Relaxed structures: V8Pt

Films of V8Pt with (101) faces were cut to different thicknesses. Each has the bulk's composition, and bare surfaces. Indices refer to the conventional cell of the ordered crystal (I4/mmm). On the cubic axes of the simpler crystal in which V and Pt aren't told apart, (101) is of the type {310}. The in-plane lattice was held at the bulk's, and all atoms relaxed.

The (101) surface of V8Pt (I4/mmm), 5.7 Å film, relaxed in r2SCAN:
18
Lattice="6.4709 -0.0013 0 -0.3568 6.4611 0 0 0 17.7585" pbc="T T F"
V 1.802 0.518 6.679
V 3.931 2.403 6.717
V 5.696 4.632 6.679
Pt 5.809 0.625 7.305
V 1.41 2.797 7.44
V 3.399 4.899 7.44
V 3.359 0.864 8.436
V 5.436 3.058 8.436
V 0.984 5.192 8.384
V 0.978 1.154 9.322
V 5.015 5.42 9.322
V 2.997 3.287 9.375
V 0.582 3.58 10.318
V 2.571 5.682 10.318
Pt 4.999 1.392 10.453
V 0.05 6.076 11.042
V 2.535 1.5 11.079
V 4.756 3.846 11.079

The (101) surface of V8Pt (I4/mmm), 5.7 Å film, relaxed in PBEsol:
18
Lattice="6.4324 0 0 -0.3533 6.4227 0 0 0 17.7585" pbc="T T F"
V 1.796 0.517 6.69
V 3.89 2.406 6.749
V 5.662 4.601 6.69
Pt 5.766 0.631 7.299
V 1.402 2.773 7.453
V 3.387 4.871 7.453
V 0.976 5.164 8.374
V 3.345 0.858 8.456
V 5.406 3.036 8.456
V 0.968 1.148 9.303
V 4.985 5.393 9.303
V 2.983 3.265 9.384
V 0.571 3.559 10.306
V 2.557 5.657 10.306
Pt 4.978 1.376 10.459
V 0.069 6.023 11.009
V 2.516 1.49 11.069
V 4.73 3.829 11.069

The (101) surface of V8Pt (I4/mmm), 8.6 Å film, relaxed in r2SCAN:
27
Lattice="6.4709 -0.0013 0 -0.3568 6.4611 0 0 0 20.6125" pbc="T T F"
V 1.744 0.51 6.672
V 3.891 2.441 6.694
V 5.701 4.691 6.672
Pt 5.795 0.639 7.375
V 1.388 2.797 7.434
V 3.397 4.921 7.434
V 0.997 5.18 8.335
V 3.314 0.888 8.396
V 5.41 3.102 8.396
V 1.006 1.137 9.339
V 3.018 3.267 9.335
V 5.034 5.393 9.339
Pt 5.049 1.345 10.306
V 0.636 3.521 10.306
V 2.634 5.631 10.306
V 2.621 1.554 11.273
V 4.707 3.758 11.273
V 0.251 5.886 11.278
V 0.312 1.803 12.216
V 4.331 6.049 12.216
V 2.273 3.972 12.278
Pt 4.303 2.051 13.238
V -0.128 4.231 13.179
V 1.882 6.355 13.179
V 6.207 0.249 13.918
V 1.883 2.181 13.941
V 4.04 4.46 13.941

The (101) surface of V8Pt (I4/mmm), 8.6 Å film, relaxed in PBEsol:
27
Lattice="6.4324 0 0 -0.3533 6.4227 0 0 0 20.6125" pbc="T T F"
V 1.751 0.473 6.698
V 3.834 2.459 6.736
V 5.703 4.648 6.698
Pt 5.763 0.633 7.396
V 1.383 2.765 7.468
V 3.394 4.89 7.468
V 3.304 0.876 8.407
V 5.386 3.075 8.407
V 0.996 5.146 8.358
V 1.004 1.128 9.338
V 5.008 5.359 9.338
V 3.011 3.239 9.352
Pt 5.019 1.338 10.306
V 0.626 3.493 10.306
V 2.626 5.606 10.306
V 2.602 1.548 11.274
V 4.677 3.74 11.274
V 0.241 5.86 11.26
V 0.301 1.8 12.206
V 4.298 6.023 12.206
V 2.256 3.953 12.254
V -0.142 4.208 13.144
V 1.87 6.333 13.144
Pt 4.274 2.043 13.216
V 6.204 0.217 13.877
V 1.854 2.203 13.915
V 3.982 4.451 13.915

The (101) surface of V8Pt (I4/mmm), 11.4 Å film, relaxed in r2SCAN:
36
Lattice="6.4709 -0.0013 0 -0.3568 6.4611 0 0 0 23.4664" pbc="T T F"
V 1.767 0.496 6.668
V 3.897 2.435 6.687
V 5.715 4.669 6.668
Pt 5.803 0.631 7.337
V 1.401 2.787 7.428
V 3.409 4.908 7.428
V 1 5.177 8.327
V 3.327 0.88 8.389
V 5.418 3.09 8.389
V 0.991 1.136 9.326
V 3.022 3.263 9.314
V 5.034 5.408 9.326
Pt 5.045 1.348 10.348
V 0.632 3.51 10.292
V 2.645 5.636 10.292
V 2.581 1.569 11.243
V 4.689 3.797 11.243
V 0.266 5.872 11.253
V 0.335 1.795 12.223
V 2.292 3.954 12.213
V 4.34 6.027 12.223
Pt 4.341 2.015 13.118
V -0.086 4.189 13.175
V 1.927 6.316 13.175
V 1.925 2.228 14.14
V 3.995 4.416 14.14
V 6.364 0.1 14.153
V 3.968 0.273 15.077
V 6.059 2.482 15.077
V 1.559 4.648 15.14
V 1.515 0.578 16.038
V 5.621 4.916 16.038
Pt 3.583 2.732 16.129
V 5.489 0.928 16.779
V 1.149 2.868 16.798
V 3.314 5.155 16.798

The (101) surface of V8Pt (I4/mmm), 11.4 Å film, relaxed in PBEsol:
36
Lattice="6.4324 0 0 -0.3533 6.4227 0 0 0 23.4664" pbc="T T F"
V 1.767 0.471 6.703
V 3.85 2.444 6.731
V 5.705 4.632 6.703
Pt 5.767 0.63 7.369
V 1.394 2.768 7.465
V 3.392 4.879 7.465
V 3.312 0.874 8.411
V 5.388 3.068 8.411
V 0.994 5.148 8.358
V 0.986 1.13 9.335
V 3.008 3.241 9.339
V 5.005 5.376 9.335
V 0.623 3.487 10.307
V 2.631 5.609 10.307
Pt 5.016 1.341 10.36
V 2.563 1.56 11.246
V 4.662 3.778 11.246
V 0.263 5.839 11.256
V 0.336 1.784 12.221
V 2.283 3.928 12.21
V 4.316 5.989 12.221
Pt 4.316 2.004 13.107
V -0.086 4.158 13.159
V 1.923 6.28 13.159
V 6.323 0.104 14.128
V 1.912 2.215 14.131
V 3.973 4.392 14.131
V 3.943 0.277 15.055
V 6.019 2.47 15.055
V 1.552 4.62 15.109
V 1.505 0.577 16.002
V 5.586 4.888 16.002
Pt 3.564 2.715 16.097
V 5.481 0.901 16.735
V 1.131 2.873 16.763
V 3.272 5.135 16.763
